Relaxed structures: In3AlAs4

A uniaxial stress strained In3AlAs4 along [100]. Positive strain is tensile. Indices refer to the conventional cell of the ordered crystal (Cm). On the cubic axes of the simpler crystal in which Al and In aren't told apart, [100] is of the type <332>. The atoms and the rest of the lattice relaxed, so that the only stress is the imposed one.

In3AlAs4 (Cm), relaxed in PBE (GPAW):
{"group": "Cm", "cell": {"a": 14.208, "b": 4.285, "c": 7.422, "beta": 100.0}, "sites": [["Al", "2a", 0.312, 0.5, 0.9377], ["As", "2a", 0.0025, 0.5, 0.501], ["As", "2a", 0.2511, 0.5, 0.2349], ["As", "2a", 0.2565, 0, 0.7675], ["As", "2a", 0.4896, 0.5, 0.9958], ["In", "2a", 0.0604, 0.5, 0.1817], ["In", "2a", 0.0654, 0, 0.6934], ["In", "2a", 0.3124, 0, 0.4378]]}

In3AlAs4 (Cm), -2% uniaxial strain along [100], relaxed in PBE (GPAW):
{"group": "Cm", "cell": {"a": 13.924, "b": 4.298, "c": 7.46, "beta": 99.58}, "sites": [["Al", "2a", 0.3111, 0.5, 0.9373], ["As", "2a", 0.0036, 0.5, 0.5014], ["As", "2a", 0.2522, 0.5, 0.2359], ["As", "2a", 0.2575, 0, 0.7683], ["As", "2a", 0.4904, 0.5, 0.9965], ["In", "2a", 0.0595, 0.5, 0.1809], ["In", "2a", 0.0644, 0, 0.6923], ["In", "2a", 0.3113, 0, 0.4374]]}

In3AlAs4 (Cm), -1% uniaxial strain along [100], relaxed in PBE (GPAW):
{"group": "Cm", "cell": {"a": 14.066, "b": 4.291, "c": 7.439, "beta": 99.8}, "sites": [["Al", "2a", 0.3116, 0.5, 0.9375], ["As", "2a", 0.003, 0.5, 0.5012], ["As", "2a", 0.2516, 0.5, 0.2354], ["As", "2a", 0.257, 0, 0.7679], ["As", "2a", 0.49, 0.5, 0.9962], ["In", "2a", 0.06, 0.5, 0.1813], ["In", "2a", 0.0649, 0, 0.6928], ["In", "2a", 0.3119, 0, 0.4376]]}

In3AlAs4 (Cm), +1% uniaxial strain along [100], relaxed in PBE (GPAW):
{"group": "Cm", "cell": {"a": 14.35, "b": 4.28, "c": 7.403, "beta": 100.25}, "sites": [["Al", "2a", 0.1876, 0, 0.062], ["As", "2a", 0.0108, 0, 0.0045], ["As", "2a", 0.2439, 0.5, 0.2328], ["As", "2a", 0.2493, 0, 0.7655], ["As", "2a", 0.4979, 0, 0.4991], ["In", "2a", 0.1871, 0.5, 0.562], ["In", "2a", 0.4342, 0.5, 0.3061], ["In", "2a", 0.4392, 0, 0.8179]]}

In3AlAs4 (Cm), +2% uniaxial strain along [100], relaxed in PBE (GPAW):
{"group": "Cm", "cell": {"a": 14.493, "b": 4.275, "c": 7.385, "beta": 100.51}, "sites": [["Al", "2a", 0.1873, 0, 0.0617], ["As", "2a", 0.0111, 0, 0.0048], ["As", "2a", 0.2442, 0.5, 0.2331], ["As", "2a", 0.2498, 0, 0.7658], ["As", "2a", 0.4983, 0, 0.4993], ["In", "2a", 0.1867, 0.5, 0.5618], ["In", "2a", 0.4338, 0.5, 0.3057], ["In", "2a", 0.4388, 0, 0.8176]]}

In3AlAs4 (Cm), +2% uniaxial strain along [100], other dimensions held, relaxed in PBE (GPAW):
{"group": "Cm", "cell": {"a": 14.492, "b": 4.285, "c": 7.427, "beta": 100.2}, "sites": [["Al", "2a", 0.1874, 0, 0.0617], ["As", "2a", 0.011, 0, 0.0047], ["As", "2a", 0.2442, 0.5, 0.2331], ["As", "2a", 0.2496, 0, 0.7656], ["As", "2a", 0.4982, 0, 0.4993], ["In", "2a", 0.1868, 0.5, 0.562], ["In", "2a", 0.434, 0.5, 0.306], ["In", "2a", 0.439, 0, 0.8177]]}
